Hf3Ru2Co (P4/mmm)

Hf3Ru2Co was modelled from Hf3Ru2Ni (P4/mmm) by replacing Ni by Co.

How was it computed?
Structure relaxed by r2SCAN in our DFT code. Relaxed separately: PBEsol (our DFT code), the machine-learned potential PET-OMat-S and SOGGA (VASP).

Computing times, on virtual CPUs of a shared Intel Xeon server
Method | k-points | One run
r2SCAN (our DFT code) | 11×11×4 | 2.6 min on 1 CPU
PBEsol (our DFT code) | 11×11×4 | 2 min on 1 CPU
SOGGA (VASP) | 11×11×4 | not given
r2SCAN+rVV10 (our DFT code) | 11×11×4 | 1.7 min on 1 CPU
PET-OMat-S | n/a | under 1 s on 1 CPU
PBEsol+DMFT (w2dynamics) | 12×12×4 | not given
One run is the wall time to compute the 6-atom cell from scratch, at fixed geometry with those k-points, plus any analysis of its bands, orbitals and charges, which differs between methods. DMFT's k-points and times are for primitive cells, which can have fewer atoms, and one run covers its bands and all the iterations of its loop.

The properties listed below are for a state with no moment on Co. SOGGA is a GGA for solids, which keeps the gradient expansion to second order. The density of states is a broadened average over interpolated bands, and can be 20% or more from the value at the Fermi level itself.

Where are the atoms?
data_Hf3Ru2Co
_symmetry_space_group_name_H-M 'P4/mmm'
_symmetry_Int_Tables_number 123
_cell_length_a 3.213
_cell_length_b 3.213
_cell_length_c 9.505
_cell_angle_alpha 90
_cell_angle_beta 90
_cell_angle_gamma 90
loop_
_atom_site_label
_atom_site_fract_x
_atom_site_fract_y
_atom_site_fract_z
Co1 0.5 0.5 0.5
Ru1 0.5 0.5 0.1705
Hf1 0 0 0
Hf2 0 0 0.3395

What does the calculation predict?
Property | Method and value
Formation energy (eV/atom) | r2SCAN gives −0.648, PBEsol gives −0.623, PET-OMat-S gives −0.650, SOGGA gives −0.637
Volume per atom (Å³) | r2SCAN gives 16.36, PBEsol gives 16.04, PET-OMat-S gives 16.63, SOGGA gives 15.86
Bulk modulus (GPa) | PBEsol gives 200, PET-OMat-S gives 176
Density of states at E_F (states/eV per atom) | r2SCAN gives 0.50, PBEsol gives 0.55, SOGGA gives 0.54
Shear modulus (GPa) | PBEsol gives 87, PET-OMat-S gives 80
Debye temperature from elasticity (K) | PBEsol gives 332, PET-OMat-S gives 321

It has no band gap in r2SCAN, and the states at the Fermi level are mainly Co d and Hf d. Dynamical mean-field theory (PBEsol+DMFT in w2dynamics; U = 7.3 eV and J = 0.88 eV on Co d; U = 4.7 eV and J = 0.62 eV on Ru d) describes the paramagnet at 600 K. Such results depend on U and J. The paramagnet is a Fermi liquid. It has a mass enhancement of 1.4 and no large unscreened d moment.

What is known of its stability?
At 0 K, r2SCAN finds no imaginary vibration at the zone centre.